Relaxed structures: BaPtS6

In BaPtS6, every S atom was replaced by Se or Te. Each began in the structure of BaPtS6, and the atoms and the lattice relaxed within its symmetry.

BaPtS6 (P-1), relaxed in MS0 (VASP):
{"group": "P-1", "cell": {"a": 5.597, "b": 5.991, "c": 7.812, "alpha": 109.91, "beta": 92.67, "gamma": 98.18}, "sites": [["Ba", "1a", 0, 0, 0], ["Pt", "1e", 0.5, 0.5, 0], ["S", "2i", 0.1285, 0.5624, 0.1169], ["S", "2i", 0.3321, 0.5198, 0.5549], ["S", "2i", 0.4448, 0.732, 0.8193]]}

BaPtSe6 (P-1), relaxed in r2SCAN (our DFT code):
{"group": "P-1", "cell": {"a": 5.898, "b": 6.153, "c": 7.974, "alpha": 104.62, "beta": 94.84, "gamma": 98.93}, "sites": [["Ba", "1a", 0, 0, 0], ["Pt", "1e", 0.5, 0.5, 0], ["Se", "2i", 0.1421, 0.5607, 0.1305], ["Se", "2i", 0.3188, 0.5542, 0.5378], ["Se", "2i", 0.4458, 0.7715, 0.8266]]}

BaPtSe6 (P-1), relaxed in MS0 (VASP):
{"group": "P-1", "cell": {"a": 5.901, "b": 6.176, "c": 8.054, "alpha": 105.45, "beta": 95.57, "gamma": 98.65}, "sites": [["Ba", "1a", 0, 0, 0], ["Pt", "1e", 0.5, 0.5, 0], ["Se", "2i", 0.1473, 0.5619, 0.1285], ["Se", "2i", 0.3195, 0.5544, 0.5353], ["Se", "2i", 0.4426, 0.7646, 0.829]]}

BaPtTe6 (P-1), relaxed in PBEsol (our DFT code) (doubtful: this method may have relaxed the cell to another structure than the given one):
{"group": "P-1", "cell": {"a": 6.184, "b": 6.383, "c": 8.24, "alpha": 100.96, "beta": 95.41, "gamma": 103.52}, "sites": [["Ba", "1a", 0, 0, 0], ["Pt", "1e", 0.5, 0.5, 0], ["Te", "2i", 0.1699, 0.5763, 0.1555], ["Te", "2i", 0.2598, 0.5153, 0.5046], ["Te", "2i", 0.438, 0.7986, 0.8341]]}

BaPtTe6 (P-1), relaxed in r2SCAN (our DFT code):
{"group": "P-1", "cell": {"a": 6.31, "b": 6.537, "c": 8.845, "alpha": 102.83, "beta": 97.56, "gamma": 100.2}, "sites": [["Ba", "1a", 0, 0, 0], ["Pt", "1e", 0.5, 0.5, 0], ["Te", "2i", 0.1655, 0.5717, 0.1382], ["Te", "2i", 0.2997, 0.5624, 0.5199], ["Te", "2i", 0.4341, 0.7814, 0.8355]]}

BaPtTe6 (P-1), relaxed in MS0 (VASP):
{"group": "P-1", "cell": {"a": 6.264, "b": 6.56, "c": 8.696, "alpha": 102.76, "beta": 98.15, "gamma": 100.19}, "sites": [["Ba", "1a", 0, 0, 0], ["Pt", "1e", 0.5, 0.5, 0], ["Te", "2i", 0.1718, 0.572, 0.1414], ["Te", "2i", 0.2959, 0.5613, 0.513], ["Te", "2i", 0.4325, 0.781, 0.8391]]}
